Relaxed structures: Mg2Hg2SSe3

A uniaxial stress strained Mg2Hg2SSe3 along [1-100]. Positive strain is tensile. Indices refer to the conventional cell of the ordered crystal (R3m). The atoms and the rest of the lattice relaxed, so that the only stress is the imposed one.

Mg2Hg2SSe3 (R3m), relaxed in HSE06 (VASP):
{"group": "R3m", "cell": {"a": 4.245, "c": 41.441}, "sites": [["Hg", "3a", 0, 0, 0.003], ["Hg", "3a", 0, 0, 0.2481], ["Mg", "3a", 0, 0, 0.4954], ["Mg", "3a", 0, 0, 0.7535], ["S", "3a", 0, 0, 0.8127], ["Se", "3a", 0, 0, 0.0674], ["Se", "3a", 0, 0, 0.3123], ["Se", "3a", 0, 0, 0.5576]]}

Mg2Hg2SSe3 (R3m), -1.5% uniaxial strain along [1-100], relaxed in HSE06 (VASP):
{"group": "Cm", "cell": {"a": 7.243, "b": 4.277, "c": 14.094, "beta": 100.53}, "sites": [["Hg", "2a", 0.0017, 0, 0.0095], ["Hg", "2a", 0.246, 0, 0.7448], ["Mg", "2a", 0.2534, 0.5, 0.2607], ["Mg", "2a", 0.4951, 0, 0.4865], ["S", "2a", 0.3136, 0.5, 0.4376], ["Se", "2a", 0.0579, 0.5, 0.6725], ["Se", "2a", 0.0691, 0, 0.2019], ["Se", "2a", 0.3133, 0, 0.9366]]}

Mg2Hg2SSe3 (R3m), -1.5% uniaxial strain along [1-100], relaxed in PBEsol (VASP):
{"group": "Cm", "cell": {"a": 7.225, "b": 4.269, "c": 14.004, "beta": 100.65}, "sites": [["Hg", "2a", 0.0016, 0, 0.009], ["Hg", "2a", 0.2459, 0, 0.7447], ["Mg", "2a", 0.2533, 0.5, 0.2604], ["Mg", "2a", 0.4948, 0, 0.486], ["S", "2a", 0.3139, 0.5, 0.4385], ["Se", "2a", 0.058, 0.5, 0.6732], ["Se", "2a", 0.0692, 0, 0.2018], ["Se", "2a", 0.3132, 0, 0.9365]]}

Mg2Hg2SSe3 (R3m), -1.5% uniaxial strain along [1-100], relaxed in r2SCAN (VASP):
{"group": "Cm", "cell": {"a": 7.239, "b": 4.276, "c": 14.116, "beta": 100.56}, "sites": [["Hg", "2a", 0.0019, 0, 0.0104], ["Hg", "2a", 0.2456, 0, 0.745], ["Mg", "2a", 0.2536, 0.5, 0.2607], ["Mg", "2a", 0.4951, 0, 0.4859], ["S", "2a", 0.3138, 0.5, 0.4374], ["Se", "2a", 0.0572, 0.5, 0.6713], ["Se", "2a", 0.0696, 0, 0.2029], ["Se", "2a", 0.3131, 0, 0.9363]]}

Mg2Hg2SSe3 (R3m), -0.75% uniaxial strain along [1-100], relaxed in HSE06 (VASP):
{"group": "Cm", "cell": {"a": 7.298, "b": 4.261, "c": 14.062, "beta": 100.29}, "sites": [["Hg", "2a", 0.0024, 0, 0.0092], ["Hg", "2a", 0.2471, 0, 0.7446], ["Mg", "2a", 0.2534, 0.5, 0.2605], ["Mg", "2a", 0.4953, 0, 0.4864], ["S", "2a", 0.3131, 0.5, 0.4378], ["Se", "2a", 0.0578, 0.5, 0.6727], ["Se", "2a", 0.0682, 0, 0.2021], ["Se", "2a", 0.3128, 0, 0.9367]]}

Mg2Hg2SSe3 (R3m), -0.75% uniaxial strain along [1-100], relaxed in PBEsol (VASP):
{"group": "Cm", "cell": {"a": 7.28, "b": 4.252, "c": 13.97, "beta": 100.36}, "sites": [["Hg", "2a", 0.0024, 0, 0.0088], ["Hg", "2a", 0.2472, 0, 0.7445], ["Mg", "2a", 0.2532, 0.5, 0.2602], ["Mg", "2a", 0.4948, 0, 0.4859], ["S", "2a", 0.3133, 0.5, 0.4386], ["Se", "2a", 0.0581, 0.5, 0.6734], ["Se", "2a", 0.0681, 0, 0.202], ["Se", "2a", 0.3129, 0, 0.9367]]}

Mg2Hg2SSe3 (R3m), -0.75% uniaxial strain along [1-100], relaxed in r2SCAN (VASP):
{"group": "Cm", "cell": {"a": 7.294, "b": 4.259, "c": 14.083, "beta": 100.29}, "sites": [["Hg", "2a", 0.0026, 0, 0.0102], ["Hg", "2a", 0.2469, 0, 0.7447], ["Mg", "2a", 0.2535, 0.5, 0.2606], ["Mg", "2a", 0.4952, 0, 0.4858], ["S", "2a", 0.3132, 0.5, 0.4376], ["Se", "2a", 0.0572, 0.5, 0.6715], ["Se", "2a", 0.0687, 0, 0.2031], ["Se", "2a", 0.3127, 0, 0.9364]]}

Mg2Hg2SSe3 (R3m), +0.75% uniaxial strain along [1-100], relaxed in HSE06 (VASP):
{"group": "Cm", "cell": {"a": 7.409, "b": 4.231, "c": 13.998, "beta": 99.85}, "sites": [["Hg", "2a", 0.0036, 0, 0.0087], ["Hg", "2a", 0.2491, 0, 0.7441], ["Mg", "2a", 0.2535, 0.5, 0.2603], ["Mg", "2a", 0.4955, 0, 0.4861], ["S", "2a", 0.3122, 0.5, 0.4381], ["Se", "2a", 0.0575, 0.5, 0.6731], ["Se", "2a", 0.0666, 0, 0.2025], ["Se", "2a", 0.3119, 0, 0.9371]]}

Mg2Hg2SSe3 (R3m), +0.75% uniaxial strain along [1-100], relaxed in PBEsol (VASP):
{"group": "Cm", "cell": {"a": 7.39, "b": 4.218, "c": 13.903, "beta": 99.87}, "sites": [["Hg", "2a", 0.0034, 0, 0.0083], ["Hg", "2a", 0.2489, 0, 0.744], ["Mg", "2a", 0.2535, 0.5, 0.26], ["Mg", "2a", 0.4956, 0, 0.4856], ["S", "2a", 0.3126, 0.5, 0.439], ["Se", "2a", 0.0575, 0.5, 0.6738], ["Se", "2a", 0.0667, 0, 0.2024], ["Se", "2a", 0.3117, 0, 0.937]]}

Mg2Hg2SSe3 (R3m), +0.75% uniaxial strain along [1-100], relaxed in r2SCAN (VASP):
{"group": "Cm", "cell": {"a": 7.404, "b": 4.228, "c": 14.018, "beta": 99.82}, "sites": [["Hg", "2a", 0.0039, 0, 0.0097], ["Hg", "2a", 0.2492, 0, 0.7442], ["Mg", "2a", 0.2535, 0.5, 0.2604], ["Mg", "2a", 0.4953, 0, 0.4856], ["S", "2a", 0.3121, 0.5, 0.4379], ["Se", "2a", 0.0571, 0.5, 0.6719], ["Se", "2a", 0.067, 0, 0.2035], ["Se", "2a", 0.3117, 0, 0.9368]]}

Mg2Hg2SSe3 (R3m), +1.5% uniaxial strain along [1-100], relaxed in HSE06 (VASP):
{"group": "Cm", "cell": {"a": 7.464, "b": 4.216, "c": 13.966, "beta": 99.66}, "sites": [["Hg", "2a", 0.0043, 0, 0.0085], ["Hg", "2a", 0.25, 0, 0.7438], ["Mg", "2a", 0.2535, 0.5, 0.2602], ["Mg", "2a", 0.4956, 0, 0.486], ["S", "2a", 0.3118, 0.5, 0.4383], ["Se", "2a", 0.0573, 0.5, 0.6733], ["Se", "2a", 0.0659, 0, 0.2027], ["Se", "2a", 0.3115, 0, 0.9373]]}

Mg2Hg2SSe3 (R3m), +1.5% uniaxial strain along [1-100], relaxed in PBEsol (VASP):
{"group": "Cm", "cell": {"a": 7.445, "b": 4.202, "c": 13.87, "beta": 99.65}, "sites": [["Hg", "2a", 0.0042, 0, 0.0081], ["Hg", "2a", 0.2497, 0, 0.7437], ["Mg", "2a", 0.2536, 0.5, 0.2599], ["Mg", "2a", 0.4958, 0, 0.4854], ["S", "2a", 0.3122, 0.5, 0.4392], ["Se", "2a", 0.0573, 0.5, 0.674], ["Se", "2a", 0.0659, 0, 0.2026], ["Se", "2a", 0.3114, 0, 0.9372]]}

Mg2Hg2SSe3 (R3m), +1.5% uniaxial strain along [1-100], relaxed in r2SCAN (VASP):
{"group": "Cm", "cell": {"a": 7.46, "b": 4.213, "c": 13.984, "beta": 99.61}, "sites": [["Hg", "2a", 0.0047, 0, 0.0093], ["Hg", "2a", 0.2503, 0, 0.7438], ["Mg", "2a", 0.2536, 0.5, 0.2603], ["Mg", "2a", 0.4953, 0, 0.4855], ["S", "2a", 0.3116, 0.5, 0.4382], ["Se", "2a", 0.057, 0.5, 0.6722], ["Se", "2a", 0.0662, 0, 0.2037], ["Se", "2a", 0.3113, 0, 0.9369]]}

Mg2Hg2SSe3 (R3m), +1.5% uniaxial strain along [1-100], other dimensions held, relaxed in HSE06 (VASP):
{"group": "Cm", "cell": {"a": 7.464, "b": 4.246, "c": 14.035, "beta": 100.21}, "sites": [["Hg", "2a", 0.0044, 0, 0.0083], ["Hg", "2a", 0.2499, 0, 0.7439], ["Mg", "2a", 0.2532, 0.5, 0.2601], ["Mg", "2a", 0.4959, 0, 0.4862], ["S", "2a", 0.312, 0.5, 0.4382], ["Se", "2a", 0.0573, 0.5, 0.6736], ["Se", "2a", 0.0656, 0, 0.2024], ["Se", "2a", 0.3117, 0, 0.9373]]}

Mg2Hg2SSe3 (R3m), +1.5% uniaxial strain along [1-100], other dimensions held, relaxed in PBEsol (VASP):
{"group": "Cm", "cell": {"a": 7.445, "b": 4.235, "c": 13.943, "beta": 100.25}, "sites": [["Hg", "2a", 0.0042, 0, 0.0078], ["Hg", "2a", 0.2495, 0, 0.7437], ["Mg", "2a", 0.2532, 0.5, 0.2598], ["Mg", "2a", 0.4962, 0, 0.4857], ["S", "2a", 0.3126, 0.5, 0.439], ["Se", "2a", 0.0573, 0.5, 0.6744], ["Se", "2a", 0.0656, 0, 0.2024], ["Se", "2a", 0.3115, 0, 0.9373]]}

Mg2Hg2SSe3 (R3m), +1.5% uniaxial strain along [1-100], other dimensions held, relaxed in r2SCAN (VASP):
{"group": "Cm", "cell": {"a": 7.46, "b": 4.243, "c": 14.058, "beta": 100.19}, "sites": [["Hg", "2a", 0.0047, 0, 0.0092], ["Hg", "2a", 0.2503, 0, 0.744], ["Mg", "2a", 0.253, 0.5, 0.2602], ["Mg", "2a", 0.4958, 0, 0.4857], ["S", "2a", 0.3119, 0.5, 0.438], ["Se", "2a", 0.0572, 0.5, 0.6724], ["Se", "2a", 0.0657, 0, 0.2035], ["Se", "2a", 0.3114, 0, 0.937]]}
